CoCuSn2 (P-6m2)

CoCuSn2 was modelled from AuCuSn2 (P-6m2; itself made from AuSn by substitution) by replacing Au by Co.

How was it computed?
Structure relaxed by PBE in the program GPAW. Relaxed separately: the machine-learned potential PET-OMat-S and PBEsol (VASP).

Computing times, on virtual CPUs of a shared server
Method | k-points | One run
PBE (GPAW) | 10×10×4 | 95 s on 4 CPUs
PBEsol (VASP) | 10×10×4 | not given
TPSS (VASP) | 10×10×4 | not given
PET-OMat-S | n/a | under 1 s on 1 CPU
One run is the wall time to compute the 8-atom cell from scratch, at fixed geometry with those k-points, plus any analysis of its bands, orbitals and charges, which differs between methods.

The density of states is a broadened average over interpolated bands, and can be 20% or more from the value at the Fermi level itself. The properties listed below are for a state with no moment on Co.

What does the calculation predict?
Property | Method and value
Formation energy (eV/atom) | PBE gives −0.007, PET-OMat-S gives −0.017, PBEsol gives −0.072
Volume per atom (Å³) | PBE gives 18.13, PET-OMat-S gives 18.18, PBEsol gives 17.28
Bulk modulus (GPa) | PET-OMat-S gives 90
Density of states at E_F (states/eV per atom) | PBE gives 0.77, PBEsol gives 0.72

It has no band gap in PBE, and the states at the Fermi level are mainly Co d. Local-orbital PBE in the program CP2K disagrees on the formation energy, giving 0.117 eV/atom.

What is known of its stability?
At 0 K, PET-OMat-S finds no imaginary vibration in a supercell of 32 atoms.

Where are the atoms?
data_CoCuSn2
_symmetry_space_group_name_H-M 'P-6m2'
_symmetry_Int_Tables_number 187
_cell_length_a 4.061
_cell_length_b 4.061
_cell_length_c 10.153
_cell_angle_alpha 90
_cell_angle_beta 90
_cell_angle_gamma 120
loop_
_atom_site_label
_atom_site_fract_x
_atom_site_fract_y
_atom_site_fract_z
Cu1 0 0 0.3721
Sn1 0.6667 0.3333 0
Sn2 0.3333 0.6667 0.2342
Sn3 0.6667 0.3333 0.5
Co1 0 0 0.1209